Relaxed structures: Sn2PtSe6

Biaxial strain was applied to Sn2PtSe6 in the (0001) plane. Positive strain is tensile. The atoms and the rest of the lattice relaxed, so that the only stress is the imposed one.

Sn2PtSe6 (P-31m), relaxed in LDA (our DFT code):
{"group": "P-31m", "cell": {"a": 6.514, "c": 5.731}, "sites": [["Pt", "1a", 0, 0, 0], ["Se", "6k", 0, 0.3087, 0.258], ["Sn", "2c", "1/3", "2/3", 0]]}

Sn2PtSe6 (P-31m), relaxed in rev-vdW-DF2 (CP2K):
{"group": "P-31m", "cell": {"a": 6.676, "c": 5.952}, "sites": [["Pt", "1a", 0, 0, 0], ["Se", "6k", 0, 0.3079, 0.2541], ["Sn", "2c", "1/3", "2/3", 0]]}

Sn2PtSe6 (P-31m), -0.75% biaxial strain in the (0001) plane, relaxed in r2SCAN+rVV10 (our DFT code):
{"group": "P-31m", "cell": {"a": 6.49, "c": 6.168}, "sites": [["Pt", "1a", 0, 0, 0], ["Se", "6k", 0, 0.3107, 0.2433], ["Sn", "2c", "1/3", "2/3", 0]]}

Sn2PtSe6 (P-31m), -0.75% biaxial strain in the (0001) plane, relaxed in rVV10 (VASP):
{"group": "P-31m", "cell": {"a": 6.682, "c": 5.98}, "sites": [["Pt", "1a", 0, 0, 0], ["Se", "6k", 0, 0.31, 0.256], ["Sn", "2c", "1/3", "2/3", 0]]}

Sn2PtSe6 (P-31m), -0.75% biaxial strain in the (0001) plane, relaxed in LDA (our DFT code):
{"group": "P-31m", "cell": {"a": 6.465, "c": 5.799}, "sites": [["Pt", "1a", 0, 0, 0], ["Se", "6k", 0, 0.309, 0.2569], ["Sn", "2c", "1/3", "2/3", 0]]}

Sn2PtSe6 (P-31m), -0.75% biaxial strain in the (0001) plane, relaxed in rev-vdW-DF2 (CP2K):
{"group": "P-31m", "cell": {"a": 6.627, "c": 6.015}, "sites": [["Pt", "1a", 0, 0, 0], ["Se", "6k", 0, 0.3083, 0.2531], ["Sn", "2c", "1/3", "2/3", 0]]}

Sn2PtSe6 (P-31m), +0.75% biaxial strain in the (0001) plane, relaxed in r2SCAN+rVV10 (our DFT code):
{"group": "P-31m", "cell": {"a": 6.588, "c": 6.071}, "sites": [["Pt", "1a", 0, 0, 0], ["Se", "6k", 0, 0.3099, 0.2436], ["Sn", "2c", "1/3", "2/3", 0]]}

Sn2PtSe6 (P-31m), +0.75% biaxial strain in the (0001) plane, relaxed in rVV10 (VASP):
{"group": "P-31m", "cell": {"a": 6.783, "c": 5.858}, "sites": [["Pt", "1a", 0, 0, 0], ["Se", "6k", 0, 0.3093, 0.2578], ["Sn", "2c", "1/3", "2/3", 0]]}

Sn2PtSe6 (P-31m), +0.75% biaxial strain in the (0001) plane, relaxed in LDA (our DFT code):
{"group": "P-31m", "cell": {"a": 6.563, "c": 5.66}, "sites": [["Pt", "1a", 0, 0, 0], ["Se", "6k", 0, 0.3084, 0.2594], ["Sn", "2c", "1/3", "2/3", 0]]}

Sn2PtSe6 (P-31m), +0.75% biaxial strain in the (0001) plane, relaxed in rev-vdW-DF2 (CP2K):
{"group": "P-31m", "cell": {"a": 6.727, "c": 5.889}, "sites": [["Pt", "1a", 0, 0, 0], ["Se", "6k", 0, 0.3075, 0.2551], ["Sn", "2c", "1/3", "2/3", 0]]}

Sn2PtSe6 (P-31m), +1.5% biaxial strain in the (0001) plane, relaxed in r2SCAN+rVV10 (our DFT code):
{"group": "P-31m", "cell": {"a": 6.637, "c": 6.019}, "sites": [["Pt", "1a", 0, 0, 0], ["Se", "6k", 0, 0.3096, 0.244], ["Sn", "2c", "1/3", "2/3", 0]]}

Sn2PtSe6 (P-31m), +1.5% biaxial strain in the (0001) plane, relaxed in rVV10 (VASP):
{"group": "P-31m", "cell": {"a": 6.833, "c": 5.797}, "sites": [["Pt", "1a", 0, 0, 0], ["Se", "6k", 0, 0.309, 0.2588], ["Sn", "2c", "1/3", "2/3", 0]]}

Sn2PtSe6 (P-31m), +1.5% biaxial strain in the (0001) plane, relaxed in LDA (our DFT code):
{"group": "P-31m", "cell": {"a": 6.612, "c": 5.589}, "sites": [["Pt", "1a", 0, 0, 0], ["Se", "6k", 0, 0.3082, 0.2607], ["Sn", "2c", "1/3", "2/3", 0]]}

Sn2PtSe6 (P-31m), +1.5% biaxial strain in the (0001) plane, relaxed in rev-vdW-DF2 (CP2K):
{"group": "P-31m", "cell": {"a": 6.777, "c": 5.823}, "sites": [["Pt", "1a", 0, 0, 0], ["Se", "6k", 0, 0.3071, 0.2563], ["Sn", "2c", "1/3", "2/3", 0]]}

Sn2PtSe6 (P-31m), +1.5% biaxial strain in the (0001) plane, other dimensions held, relaxed in r2SCAN+rVV10 (our DFT code):
{"group": "P-31m", "cell": {"a": 6.637, "c": 6.124}, "sites": [["Pt", "1a", 0, 0, 0], ["Se", "6k", 0, 0.3093, 0.2402], ["Sn", "2c", "1/3", "2/3", 0]]}

Sn2PtSe6 (P-31m), +1.5% biaxial strain in the (0001) plane, other dimensions held, relaxed in rVV10 (VASP):
{"group": "P-31m", "cell": {"a": 6.833, "c": 5.92}, "sites": [["Pt", "1a", 0, 0, 0], ["Se", "6k", 0, 0.3085, 0.2541], ["Sn", "2c", "1/3", "2/3", 0]]}

Sn2PtSe6 (P-31m), +1.5% biaxial strain in the (0001) plane, other dimensions held, relaxed in LDA (our DFT code):
{"group": "P-31m", "cell": {"a": 6.612, "c": 5.731}, "sites": [["Pt", "1a", 0, 0, 0], ["Se", "6k", 0, 0.3076, 0.2547], ["Sn", "2c", "1/3", "2/3", 0]]}

Sn2PtSe6 (P-31m), +1.5% biaxial strain in the (0001) plane, other dimensions held, relaxed in rev-vdW-DF2 (CP2K):
{"group": "P-31m", "cell": {"a": 6.777, "c": 5.952}, "sites": [["Pt", "1a", 0, 0, 0], ["Se", "6k", 0, 0.3067, 0.2512], ["Sn", "2c", "1/3", "2/3", 0]]}
